Relaxed structures: Pb3SnTi2O9

Biaxial strain was applied to Pb3SnTi2O9 in the (010) plane. Positive strain is tensile. Indices refer to the conventional cell of the ordered crystal (Pmm2). On the tetragonal axes of the simpler crystal in which Ti and Sn aren't told apart, (010) is of the type {100}. The atoms and the rest of the lattice relaxed, so that the only stress is the imposed one.

Pb3SnTi2O9 (Pmm2), +1.2% biaxial strain in the (010) plane, relaxed in PBE (VASP):
{"group": "Pmm2", "cell": {"a": 3.912, "b": 11.488, "c": 4.951}, "sites": [["O", "1b", 0, 0.5, 0.5268], ["O", "1c", 0.5, 0, 0.5231], ["O", "1d", 0.5, 0.5, 0.993], ["O", "2g", 0, 0.1643, 0.5115], ["O", "2h", 0.5, 0.1649, 0.052], ["O", "2h", 0.5, 0.3289, 0.5232], ["Pb", "1a", 0, 0, 0.8325], ["Pb", "2g", 0, 0.3318, 0.8425], ["Sn", "1d", 0.5, 0.5, 0.3902], ["Ti", "2h", 0.5, 0.164, 0.4026]]}

Pb3SnTi2O9 (Pmm2), +2.4% biaxial strain in the (010) plane, relaxed in PBE (VASP):
{"group": "Pmm2", "cell": {"a": 3.958, "b": 11.39, "c": 5.009}, "sites": [["O", "1b", 0, 0.5, 0.5214], ["O", "1c", 0.5, 0, 0.5271], ["O", "1d", 0.5, 0.5, 0.9958], ["O", "2g", 0, 0.1644, 0.5094], ["O", "2h", 0.5, 0.1654, 0.057], ["O", "2h", 0.5, 0.3292, 0.5275], ["Pb", "1a", 0, 0, 0.8271], ["Pb", "2g", 0, 0.3322, 0.8383], ["Sn", "1d", 0.5, 0.5, 0.3882], ["Ti", "2h", 0.5, 0.1643, 0.4027]]}

Pb3SnTi2O9 (Pmm2), +3.6% biaxial strain in the (010) plane, relaxed in PBE (VASP):
{"group": "Pmm2", "cell": {"a": 4.005, "b": 11.298, "c": 5.068}, "sites": [["O", "1b", 0, 0.5, 0.5163], ["O", "1c", 0.5, 0, 0.5304], ["O", "1d", 0.5, 0.5, 0.9985], ["O", "2g", 0, 0.1646, 0.508], ["O", "2h", 0.5, 0.1662, 0.0621], ["O", "2h", 0.5, 0.3295, 0.5314], ["Pb", "1a", 0, 0, 0.8214], ["Pb", "2g", 0, 0.3326, 0.834], ["Sn", "1d", 0.5, 0.5, 0.3861], ["Ti", "2h", 0.5, 0.1646, 0.4029]]}

Pb3SnTi2O9 (Pmm2), +3.6% biaxial strain in the (010) plane, other dimensions held, relaxed in PBE (VASP):
{"group": "Pmm2", "cell": {"a": 4.005, "b": 11.592, "c": 5.068}, "sites": [["O", "1b", 0, 0.5, 0.5209], ["O", "1c", 0.5, 0, 0.5241], ["O", "1d", 0.5, 0.5, 0], ["O", "2g", 0, 0.1649, 0.5133], ["O", "2h", 0.5, 0.1666, 0.0665], ["O", "2h", 0.5, 0.3301, 0.5261], ["Pb", "1a", 0, 0, 0.8146], ["Pb", "2g", 0, 0.3334, 0.8295], ["Sn", "1d", 0.5, 0.5, 0.3878], ["Ti", "2h", 0.5, 0.1649, 0.4056]]}
